Relaxed structures: ZrNbMoN3

In ZrNbMoN3, every Mo atom was replaced by Ti, V or W. Each began in the structure of ZrNbMoN3, and the atoms and the lattice relaxed within its symmetry.

ZrNbMoN3 (P-3m1), relaxed in optB86b-vdW (VASP):
{"group": "P-3m1", "cell": {"a": 3.009, "c": 16.656}, "sites": [["Mo", "2d", "1/3", "2/3", 0.4174], ["N", "1a", 0, 0, 0], ["N", "1b", 0, 0, 0.5], ["N", "2c", 0, 0, 0.1651], ["N", "2c", 0, 0, 0.3438], ["Nb", "2d", "1/3", "2/3", 0.0842], ["Zr", "2d", "1/3", "2/3", 0.7477]]}

ZrNbMoN3 (P-3m1), relaxed in MS-PBEl (VASP):
{"group": "P-3m1", "cell": {"a": 3.005, "c": 16.664}, "sites": [["Mo", "2d", "1/3", "2/3", 0.4171], ["N", "1a", 0, 0, 0], ["N", "1b", 0, 0, 0.5], ["N", "2c", 0, 0, 0.1631], ["N", "2c", 0, 0, 0.3433], ["Nb", "2d", "1/3", "2/3", 0.0834], ["Zr", "2d", "1/3", "2/3", 0.749]]}

ZrNbMoN3 (P-3m1), relaxed in r2SCAN+rVV10 (VASP):
{"group": "P-3m1", "cell": {"a": 3.006, "c": 16.709}, "sites": [["Mo", "2d", "1/3", "2/3", 0.4175], ["N", "1a", 0, 0, 0], ["N", "1b", 0, 0, 0.5], ["N", "2c", 0, 0, 0.1651], ["N", "2c", 0, 0, 0.3441], ["Nb", "2d", "1/3", "2/3", 0.0842], ["Zr", "2d", "1/3", "2/3", 0.7479]]}

ZrNbTiN3 (P-3m1), relaxed in PBEsol (our DFT code):
{"group": "P-3m1", "cell": {"a": 3.012, "c": 16.033}, "sites": [["N", "1a", 0, 0, 0], ["N", "1b", 0, 0, 0.5], ["N", "2c", 0, 0, 0.1676], ["N", "2c", 0, 0, 0.344], ["Nb", "2d", "1/3", "2/3", 0.0858], ["Ti", "2d", "1/3", "2/3", 0.4209], ["Zr", "2d", "1/3", "2/3", 0.7412]]}

ZrNbTiN3 (P-3m1), relaxed in optB86b-vdW (VASP):
{"group": "P-3m1", "cell": {"a": 3.035, "c": 16.19}, "sites": [["N", "1a", 0, 0, 0], ["N", "1b", 0, 0, 0.5], ["N", "2c", 0, 0, 0.1691], ["N", "2c", 0, 0, 0.3443], ["Nb", "2d", "1/3", "2/3", 0.0864], ["Ti", "2d", "1/3", "2/3", 0.421], ["Zr", "2d", "1/3", "2/3", 0.7404]]}

ZrNbTiN3 (P-3m1), relaxed in MS-PBEl (VASP):
{"group": "P-3m1", "cell": {"a": 3.035, "c": 16.191}, "sites": [["N", "1a", 0, 0, 0], ["N", "1b", 0, 0, 0.5], ["N", "2c", 0, 0, 0.1672], ["N", "2c", 0, 0, 0.3432], ["Nb", "2d", "1/3", "2/3", 0.0857], ["Ti", "2d", "1/3", "2/3", 0.4204], ["Zr", "2d", "1/3", "2/3", 0.7416]]}

ZrNbTiN3 (P-3m1), relaxed in r2SCAN+rVV10 (VASP):
{"group": "P-3m1", "cell": {"a": 3.035, "c": 16.205}, "sites": [["N", "1a", 0, 0, 0], ["N", "1b", 0, 0, 0.5], ["N", "2c", 0, 0, 0.1697], ["N", "2c", 0, 0, 0.3443], ["Nb", "2d", "1/3", "2/3", 0.0866], ["Ti", "2d", "1/3", "2/3", 0.4207], ["Zr", "2d", "1/3", "2/3", 0.7401]]}

ZrNbVN3 (P-3m1), relaxed in PBEsol (our DFT code):
{"group": "P-3m1", "cell": {"a": 2.956, "c": 16.12}, "sites": [["N", "1a", 0, 0, 0], ["N", "1b", 0, 0, 0.5], ["N", "2c", 0, 0, 0.1683], ["N", "2c", 0, 0, 0.3483], ["Nb", "2d", "1/3", "2/3", 0.0862], ["V", "2d", "1/3", "2/3", 0.4221], ["Zr", "2d", "1/3", "2/3", 0.7407]]}

ZrNbVN3 (P-3m1), relaxed in optB86b-vdW (VASP):
{"group": "P-3m1", "cell": {"a": 2.981, "c": 16.288}, "sites": [["N", "1a", 0, 0, 0], ["N", "1b", 0, 0, 0.5], ["N", "2c", 0, 0, 0.1697], ["N", "2c", 0, 0, 0.3483], ["Nb", "2d", "1/3", "2/3", 0.0868], ["V", "2d", "1/3", "2/3", 0.4223], ["Zr", "2d", "1/3", "2/3", 0.7401]]}

ZrNbVN3 (P-3m1), relaxed in MS-PBEl (VASP):
{"group": "P-3m1", "cell": {"a": 2.977, "c": 16.29}, "sites": [["N", "1a", 0, 0, 0], ["N", "1b", 0, 0, 0.5], ["N", "2c", 0, 0, 0.1677], ["N", "2c", 0, 0, 0.3473], ["Nb", "2d", "1/3", "2/3", 0.086], ["V", "2d", "1/3", "2/3", 0.4219], ["Zr", "2d", "1/3", "2/3", 0.7414]]}

ZrNbVN3 (P-3m1), relaxed in r2SCAN+rVV10 (VASP):
{"group": "P-3m1", "cell": {"a": 2.979, "c": 16.311}, "sites": [["N", "1a", 0, 0, 0], ["N", "1b", 0, 0, 0.5], ["N", "2c", 0, 0, 0.1701], ["N", "2c", 0, 0, 0.3482], ["Nb", "2d", "1/3", "2/3", 0.0869], ["V", "2d", "1/3", "2/3", 0.4224], ["Zr", "2d", "1/3", "2/3", 0.74]]}

ZrNbWN3 (P-3m1), relaxed in PBEsol (our DFT code):
{"group": "P-3m1", "cell": {"a": 2.98, "c": 16.644}, "sites": [["N", "1a", 0, 0, 0], ["N", "1b", 0, 0, 0.5], ["N", "2c", 0, 0, 0.1622], ["N", "2c", 0, 0, 0.3431], ["Nb", "2d", "1/3", "2/3", 0.0828], ["W", "2d", "1/3", "2/3", 0.4159], ["Zr", "2d", "1/3", "2/3", 0.7507]]}

ZrNbWN3 (P-3m1), relaxed in optB86b-vdW (VASP):
{"group": "P-3m1", "cell": {"a": 3.001, "c": 16.818}, "sites": [["N", "1a", 0, 0, 0], ["N", "1b", 0, 0, 0.5], ["N", "2c", 0, 0, 0.1637], ["N", "2c", 0, 0, 0.3434], ["Nb", "2d", "1/3", "2/3", 0.0834], ["W", "2d", "1/3", "2/3", 0.4162], ["Zr", "2d", "1/3", "2/3", 0.7499]]}

ZrNbWN3 (P-3m1), relaxed in MS-PBEl (VASP):
{"group": "P-3m1", "cell": {"a": 2.995, "c": 16.831}, "sites": [["N", "1a", 0, 0, 0], ["N", "1b", 0, 0, 0.5], ["N", "2c", 0, 0, 0.1617], ["N", "2c", 0, 0, 0.3433], ["Nb", "2d", "1/3", "2/3", 0.0826], ["W", "2d", "1/3", "2/3", 0.416], ["Zr", "2d", "1/3", "2/3", 0.7512]]}

ZrNbWN3 (P-3m1), relaxed in r2SCAN+rVV10 (VASP):
{"group": "P-3m1", "cell": {"a": 2.994, "c": 16.865}, "sites": [["N", "1a", 0, 0, 0], ["N", "1b", 0, 0, 0.5], ["N", "2c", 0, 0, 0.1639], ["N", "2c", 0, 0, 0.3442], ["Nb", "2d", "1/3", "2/3", 0.0835], ["W", "2d", "1/3", "2/3", 0.4167], ["Zr", "2d", "1/3", "2/3", 0.7498]]}
